Relaxed structures: Pb7STe6

In Pb7STe6, every Pb atom was replaced by Ge or Sn. Each began in the structure of Pb7STe6, and the atoms and the lattice relaxed within its symmetry.

Sn7STe6 (R-3m), relaxed in PBEsol:
{"group": "R-3m", "cell": {"a": 4.395, "c": 75.015}, "sites": [["S", "3b", 0, 0, 0.5], ["Sn", "3a", 0, 0, 0], ["Sn", "6c", 0, 0, 0.1474], ["Sn", "6c", 0, 0, 0.2842], ["Sn", "6c", 0, 0, 0.4315], ["Te", "6c", 0, 0, 0.0736], ["Te", "6c", 0, 0, 0.2106], ["Te", "6c", 0, 0, 0.3578]]}

Sn7STe6 (R-3m), held on the lattice of Pb7STe6, relaxed in r2SCAN:
{"group": "R-3m", "cell": {"a": 4.564, "c": 78.173}, "sites": [["S", "3b", 0, 0, 0.5], ["Sn", "3a", 0, 0, 0], ["Sn", "6c", 0, 0, 0.1469], ["Sn", "6c", 0, 0, 0.2844], ["Sn", "6c", 0, 0, 0.4312], ["Te", "6c", 0, 0, 0.0733], ["Te", "6c", 0, 0, 0.2111], ["Te", "6c", 0, 0, 0.3578]]}

Sn7STe6 (R-3m), held on the lattice of Pb7STe6, relaxed in PBEsol:
{"group": "R-3m", "cell": {"a": 4.5, "c": 77.095}, "sites": [["S", "3b", 0, 0, 0.5], ["Sn", "3a", 0, 0, 0], ["Sn", "6c", 0, 0, 0.1472], ["Sn", "6c", 0, 0, 0.2843], ["Sn", "6c", 0, 0, 0.4313], ["Te", "6c", 0, 0, 0.0734], ["Te", "6c", 0, 0, 0.2109], ["Te", "6c", 0, 0, 0.3578]]}
